Relaxed structures: CsKO

Films of CsKO with (110) faces were cut to different thicknesses. Each has the bulk's composition, and bare surfaces. The in-plane lattice was held at the bulk's, and all atoms relaxed.

CsKO (F-43m), relaxed in LDA (Quantum ESPRESSO):
{"group": "F-43m", "cell": {"a": 6.566}, "sites": [["Cs", "4d", 0.25, 0.25, 0.75], ["K", "4c", 0.25, 0.25, 0.25], ["O", "4a", 0, 0, 0]]}

The (110) surface of CsKO (F-43m), 4.7 Å film, relaxed in LDA (Quantum ESPRESSO):
6
Lattice="4.6424 0 0 0 6.5654 0 0 0 15.3313" pbc="T T F"
Cs 0 4.872 6.143
K 0 1.799 6.697
O 2.321 3.177 7.055
O 0 6.46 8.276
K 2.321 5.082 8.634
Cs 2.321 1.589 9.188

The (110) surface of CsKO (F-43m), 7.0 Å film, relaxed in LDA (Quantum ESPRESSO):
9
Lattice="4.6424 0 0 0 6.5654 0 0 0 17.6625" pbc="T T F"
Cs 0 5.068 6.346
K 0 1.95 6.536
O 2.321 3.23 6.738
Cs 2.321 1.346 8.831
K 2.321 4.694 8.831
O 0 6.29 8.831
O 2.321 3.23 10.925
K 0 1.95 11.126
Cs 0 5.068 11.316

The (110) surface of CsKO (F-43m), 9.3 Å film, relaxed in LDA (Quantum ESPRESSO):
12
Lattice="4.6424 0 0 0 6.5654 0 0 0 19.9937" pbc="T T F"
Cs 0 4.838 6.024
K 0 1.748 6.659
O 2.321 3.224 6.83
O 0 6.422 8.338
K 2.321 5.089 8.46
Cs 2.321 1.659 9.076
Cs 0 4.942 10.918
K 0 1.806 11.534
O 2.321 3.139 11.656
O 0 6.506 13.164
K 2.321 5.031 13.335
Cs 2.321 1.555 13.97

The (110) surface of CsKO (F-43m), 11.7 Å film, relaxed in LDA (Quantum ESPRESSO):
15
Lattice="4.6424 0 0 0 6.5654 0 0 0 22.325" pbc="T T F"
Cs 0 4.758 6.176
K 0 1.635 6.571
O 2.321 3.041 6.858
O 0 6.377 8.387
K 2.321 4.768 8.727
Cs 2.321 1.409 8.959
K 0 2.536 11.162
O 2.321 3.651 11.162
Cs 0 5.643 11.162
Cs 2.321 1.409 13.366
K 2.321 4.768 13.598
O 0 6.377 13.938
O 2.321 3.041 15.467
K 0 1.635 15.754
Cs 0 4.758 16.149
